Tetragonal PtAgCu2 from first principles

The starting structure is a calculated one from the Alexandria database (agm003167223).

Structure relaxed by r2SCAN in our DFT code. Relaxed separately: PBEsol (our DFT code).

Computing times, on virtual CPUs of a shared AMD EPYC server
Method | k-points | One run
r2SCAN (our DFT code) | 13×13×13 | 33 s on 1 CPU
r2SCAN (VASP) | 13×13×13 | not given
PBEsol (our DFT code) | 13×13×13 | 29 s on 1 CPU
MVS (VASP) | 13×13×13 | not given
r2SCAN+D3(BJ) (our DFT code) | 13×13×13 | 24 s on 1 CPU
HSE06 (our DFT code) | 12×12×12 | 29 s on 12 CPUs
One run is the wall time to compute the 4-atom cell from scratch, at fixed geometry with those k-points, plus any analysis of its bands, orbitals and charges, which differs between methods.

The plasma energy is the unscreened one, from the bands' slopes on the Fermi surface, which was sampled on a fine grid of its own, and not on the k-mesh. It is not the plasmon's energy, which is shifted by transitions between bands. Among metals that have been measured, Drude fits to optical data mostly come within 10% of such values for simple and noble metals. They are up to about 40% lower for transition metals and their compounds, and lower still for strongly correlated ones. The mean over directions is a root mean square. Spin-orbit coupling can matter with Pt: in tests on metals with 5d elements, it lowered the plasma energy by 5% typically and 17% at most. The product ρλ of resistivity and mean free path follows from the Fermi surface alone, which was sampled on a fine grid of its own, and not on the k-mesh. It assumes one mean free path λ for all electrons, and gives neither ρ nor λ by itself. The smaller it is, the less resistivity a thin film's or wire's surfaces add. As a guide to real films it is rough: among metals that have been measured, fits to resistivity against thickness match it for some, and are larger for most, at times tenfold. The mean over directions is a harmonic one. Spin-orbit coupling can matter with Pt: in tests on W and Pt, it raised ρλ by 10 to 25%.

Property | r2SCAN | PBEsol
Formation energy (eV/atom) | −0.061 | −0.040
Volume per atom (Å³) | 13.82 | 13.55
Drude plasma energy (mean over directions), in eV | 6.57 | 6.43
Resistivity times mean free path, ρλ (mean over directions), in 10⁻¹⁶ Ω m² | 10.90 | 10.64

It has no band gap in r2SCAN. It has none in HSE06 either.

At 0 K, the machine-learned potential PET-MAD-S 1.6 finds no imaginary vibration in a supercell of 32 atoms.

data_PtAgCu2
_symmetry_space_group_name_H-M 'I4/mmm'
_symmetry_Int_Tables_number 139
_cell_length_a 4.04
_cell_length_b 4.04
_cell_length_c 6.777
_cell_angle_alpha 90
_cell_angle_beta 90
_cell_angle_gamma 90
loop_
_atom_site_label
_atom_site_fract_x
_atom_site_fract_y
_atom_site_fract_z
Cu1 0 0.5 0.25
Ag1 0 0 0.5
Pt1 0 0 0